Relaxed structures: Rb2PdF2Cl2

In Rb2PdF2Cl2, every Cl atom was replaced by Br or I. Each began in the structure of Rb2PdF2Cl2, and the atoms and the lattice relaxed within its symmetry.

Rb2PdF2Cl2 (Pmm2), relaxed in TM (VASP):
{"group": "Pmm2", "cell": {"a": 3.85, "b": 6.715, "c": 6.704}, "sites": [["Cl", "2h", 0.5, 0.2435, 0.6885], ["F", "2h", 0.5, 0.2114, 0.2369], ["Pd", "1c", 0.5, 0, 0.4544], ["Rb", "1a", 0, 0, 0.0032], ["Rb", "1b", 0, 0.5, 0.3745]]}

Rb2PdF2Cl2 (Pmm2), relaxed in optB88-vdW (CP2K):
{"group": "Pmm2", "cell": {"a": 3.927, "b": 6.739, "c": 6.716}, "sites": [["Cl", "2h", 0.5, 0.2458, 0.6915], ["F", "2h", 0.5, 0.2128, 0.2361], ["Pd", "1c", 0.5, 0, 0.455], ["Rb", "1a", 0, 0, 0.0022], ["Rb", "1b", 0, 0.5, 0.3708]]}

Rb2PdF2Br2 (Pmm2), relaxed in PBEsol (our DFT code):
{"group": "Pmm2", "cell": {"a": 3.985, "b": 6.878, "c": 6.914}, "sites": [["Br", "2h", 0.5, 0.2462, 0.6885], ["F", "2h", 0.5, 0.2067, 0.2383], ["Pd", "1c", 0.5, 0, 0.4487], ["Rb", "1a", 0, 0, 0.0189], ["Rb", "1b", 0, 0.5, 0.3619]]}

Rb2PdF2Br2 (Pmm2), relaxed in TM (VASP):
{"group": "Pmm2", "cell": {"a": 3.921, "b": 6.915, "c": 6.864}, "sites": [["Br", "2h", 0.5, 0.2481, 0.692], ["F", "2h", 0.5, 0.2089, 0.237], ["Pd", "1c", 0.5, 0, 0.4505], ["Rb", "1a", 0, 0, 0.0204], ["Rb", "1b", 0, 0.5, 0.3543]]}

Rb2PdF2Br2 (Pmm2), relaxed in optB88-vdW (CP2K):
{"group": "Pmm2", "cell": {"a": 3.982, "b": 6.966, "c": 6.892}, "sites": [["Br", "2h", 0.5, 0.2508, 0.6954], ["F", "2h", 0.5, 0.208, 0.2362], ["Pd", "1c", 0.5, 0, 0.4521], ["Rb", "1a", 0, 0, 0.0198], ["Rb", "1b", 0, 0.5, 0.3481]]}

Rb2PdF2I2 (Pmm2), relaxed in PBEsol (our DFT code):
{"group": "Pmm2", "cell": {"a": 4.11, "b": 7.166, "c": 7.216}, "sites": [["F", "2h", 0.5, 0.2032, 0.237], ["I", "2h", 0.5, 0.2474, 0.6898], ["Pd", "1c", 0.5, 0, 0.4423], ["Rb", "1a", 0, 0, 0.0468], ["Rb", "1b", 0, 0.5, 0.3405]]}

Rb2PdF2I2 (Pmm2), relaxed in TM (VASP):
{"group": "Pmm2", "cell": {"a": 4.074, "b": 7.209, "c": 7.121}, "sites": [["F", "2h", 0.5, 0.2065, 0.2355], ["I", "2h", 0.5, 0.2484, 0.6943], ["Pd", "1c", 0.5, 0, 0.4443], ["Rb", "1a", 0, 0, 0.0485], ["Rb", "1b", 0, 0.5, 0.3306]]}

Rb2PdF2I2 (Pmm2), relaxed in optB88-vdW (CP2K):
{"group": "Pmm2", "cell": {"a": 4.116, "b": 7.283, "c": 7.179}, "sites": [["F", "2h", 0.5, 0.2068, 0.2359], ["I", "2h", 0.5, 0.2517, 0.6981], ["Pd", "1c", 0.5, 0, 0.445], ["Rb", "1a", 0, 0, 0.0479], ["Rb", "1b", 0, 0.5, 0.3222]]}

Rb2PdF2Br2 (Pmm2), held on the lattice of Rb2PdF2Cl2, relaxed in r2SCAN (our DFT code):
{"group": "Pmm2", "cell": {"a": 3.926, "b": 6.781, "c": 6.774}, "sites": [["Br", "2h", 0.5, 0.252, 0.696], ["F", "2h", 0.5, 0.2104, 0.236], ["Pd", "1c", 0.5, 0, 0.4516], ["Rb", "1a", 0, 0, 0.0202], ["Rb", "1b", 0, 0.5, 0.3474]]}

Rb2PdF2Br2 (Pmm2), held on the lattice of Rb2PdF2Cl2, relaxed in PBEsol (our DFT code):
{"group": "Pmm2", "cell": {"a": 3.924, "b": 6.697, "c": 6.73}, "sites": [["Br", "2h", 0.5, 0.2519, 0.6957], ["F", "2h", 0.5, 0.2123, 0.2344], ["Pd", "1c", 0.5, 0, 0.4505], ["Rb", "1a", 0, 0, 0.0184], ["Rb", "1b", 0, 0.5, 0.3542]]}

Rb2PdF2Br2 (Pmm2), held on the lattice of Rb2PdF2Cl2, relaxed in TM (VASP):
{"group": "Pmm2", "cell": {"a": 3.851, "b": 6.716, "c": 6.705}, "sites": [["Br", "2h", 0.5, 0.2536, 0.6984], ["F", "2h", 0.5, 0.2144, 0.2329], ["Pd", "1c", 0.5, 0, 0.4518], ["Rb", "1a", 0, 0, 0.0202], ["Rb", "1b", 0, 0.5, 0.3487]]}

Rb2PdF2Br2 (Pmm2), held on the lattice of Rb2PdF2Cl2, relaxed in optB88-vdW (CP2K):
{"group": "Pmm2", "cell": {"a": 3.927, "b": 6.739, "c": 6.714}, "sites": [["Br", "2h", 0.5, 0.2565, 0.7021], ["F", "2h", 0.5, 0.2156, 0.2319], ["Pd", "1c", 0.5, 0, 0.4527], ["Rb", "1a", 0, 0, 0.0198], ["Rb", "1b", 0, 0.5, 0.3426]]}
